Relaxed structures: WMoO6

Shear strain was applied to WMoO6 between [100] and [010]. The strain is the decrease of the right angle between them, in hundredths of a radian. Indices refer to the conventional cell of the ordered crystal (P21). Only the atoms relaxed in the strained cells.

WMoO6 (P21), +1.12% shear strain between [100] and [010], relaxed in PBEsol (Quantum ESPRESSO) (doubtful):
16
Lattice="-3.9041 -0.0216 -0.0002 -0.0423 -7.4576 0 -0.0047 0 7.5418" pbc="T T T"
O -2.01 -1.828 0.069
O -0.025 -3.699 0.249
W -0.234 -1.816 0.188
O -0.057 -5.824 1.834
O -0.035 -1.584 1.961
O -3.895 -3.754 3.526
Mo -0.301 -5.747 3.6
O -2.028 -5.61 3.698
O -1.924 -1.894 3.843
Mo -3.65 -2.042 3.942
O -0.026 -0.003 4.016
O -3.92 -5.334 5.581
O -3.893 -2.118 5.708
O -3.949 -7.449 7.293
W -3.72 -5.568 7.354
O -1.943 -5.566 7.472

WMoO6 (P21), +2.25% shear strain between [100] and [010], relaxed in PBEsol (Quantum ESPRESSO) (doubtful):
16
Lattice="-3.9041 -0.0434 -0.0002 -0.085 -7.4576 0 -0.0047 -0.0001 7.5418" pbc="T T T"
O -2.021 -1.834 0.069
O -0.047 -3.698 0.249
W -0.245 -1.815 0.188
O -0.089 -5.824 1.834
O -0.048 -1.583 1.961
O -3.912 -3.776 3.525
Mo -0.333 -5.746 3.6
O -2.059 -5.615 3.698
O -1.935 -1.911 3.842
Mo -3.661 -2.065 3.942
O -0.021 -0.002 4.017
O -3.955 -5.355 5.582
O -3.903 -2.14 5.708
O -3.993 -7.471 7.293
W -3.753 -5.591 7.354
O -1.976 -5.581 7.471

WMoO6 (P21), +3.38% shear strain between [100] and [010], relaxed in PBEsol (Quantum ESPRESSO) (doubtful):
16
Lattice="-3.9041 -0.0651 -0.0002 -0.1277 -7.4576 0 -0.0047 -0.0001 7.5418" pbc="T T T"
O -2.033 -1.84 0.069
O -0.069 -3.698 0.249
W -0.257 -1.814 0.188
O -0.12 -5.824 1.834
O -0.061 -1.583 1.961
O -3.929 -3.798 3.525
Mo -0.365 -5.746 3.6
O -2.091 -5.621 3.697
O -1.946 -1.929 3.841
Mo -3.672 -2.088 3.942
O -0.016 -0.002 4.017
O -3.989 -5.376 5.582
O -3.913 -2.162 5.708
O -0.132 -7.427 7.293
W -3.786 -5.613 7.354
O -2.01 -5.597 7.471
